Relaxed structures: HfB12

In HfB12, every B atom was replaced by C, Al or Ga. Each began in the structure of HfB12, and the atoms and the lattice relaxed within its symmetry.

HfB12 (Fm-3m), relaxed in r2SCAN (VASP):
{"group": "Fm-3m", "cell": {"a": 7.369}, "sites": [["B", "48i", 0, 0.1698, 0.3302], ["Hf", "4a", 0, 0, 0]]}

HfB12 (Fm-3m), relaxed in SCAN+rVV10 (VASP):
{"group": "Fm-3m", "cell": {"a": 7.348}, "sites": [["B", "48i", 0, 0.17, 0.33], ["Hf", "4a", 0, 0, 0]]}

HfC12 (Fm-3m), unstable to distortion according to a learned potential, relaxed in PBEsol (VASP):
{"group": "Fm-3m", "cell": {"a": 7.122}, "sites": [["C", "48i", 0, 0.178, 0.322], ["Hf", "4a", 0, 0, 0]]}

HfAl12 (Fm-3m), unstable to distortion according to a learned potential, relaxed in PBEsol (VASP):
{"group": "Fm-3m", "cell": {"a": 10.812}, "sites": [["Al", "48i", 0, 0.1698, 0.3302], ["Hf", "4a", 0, 0, 0]]}

HfGa12 (Fm-3m), unstable to distortion according to a learned potential, relaxed in PBEsol (VASP) (doubtful: two programs disagree under PBEsol):
{"group": "Fm-3m", "cell": {"a": 10.459}, "sites": [["Ga", "48i", 0, 0.171, 0.329], ["Hf", "4a", 0, 0, 0]]}

HfGa12 (Fm-3m), unstable to distortion according to a learned potential, relaxed in SCAN+rVV10 (VASP):
{"group": "Fm-3m", "cell": {"a": 10.403}, "sites": [["Ga", "48i", 0, 0.171, 0.329], ["Hf", "4a", 0, 0, 0]]}

HfC12 (Fm-3m), held on the lattice of HfB12, relaxed in r2SCAN (VASP):
{"group": "Fm-3m", "cell": {"a": 7.369}, "sites": [["C", "48i", 0, 0.1802, 0.3198], ["Hf", "4a", 0, 0, 0]]}

HfC12 (Fm-3m), held on the lattice of HfB12, relaxed in PBEsol (VASP):
{"group": "Fm-3m", "cell": {"a": 7.348}, "sites": [["C", "48i", 0, 0.1797, 0.3203], ["Hf", "4a", 0, 0, 0]]}
